Relaxed structures: SnSe

One point defect at a time was put into SnSe: Se vacancy; Sn-on-Se antisite; H interstitial. The perfect cell has 32 atoms. Its lattice was held, and the atoms relaxed.

A neutral Sn-on-Se antisite in SnSe (Fm-3m), 32-atom cell, spin-polarized, relaxed in PBEsol (VASP):
{"group": "Im-3m", "cell": {"a": 11.893}, "sites": [["Se", "6b", 0, 0, 0.5], ["Se", "24h", 0, 0.2506, 0.2506], ["Sn", "2a", 0, 0, 0], ["Sn", "8c", 0.25, 0.25, 0.25], ["Sn", "12d", 0, 0.25, 0.5], ["Sn", "12e", 0, 0, 0.2517]]}

A neutral H interstitial in SnSe (Fm-3m), 32-atom cell, relaxed in PBEsol (VASP):
{"group": "I-43m", "cell": {"a": 11.893}, "sites": [["H", "2a", 0, 0, 0], ["Se", "8c", 0.1389, 0.1389, 0.8611], ["Se", "24g", 0.121, 0.121, 0.3671], ["Sn", "8c", 0.1118, 0.1118, 0.1118], ["Sn", "24g", 0.1189, 0.3713, 0.3713]]}
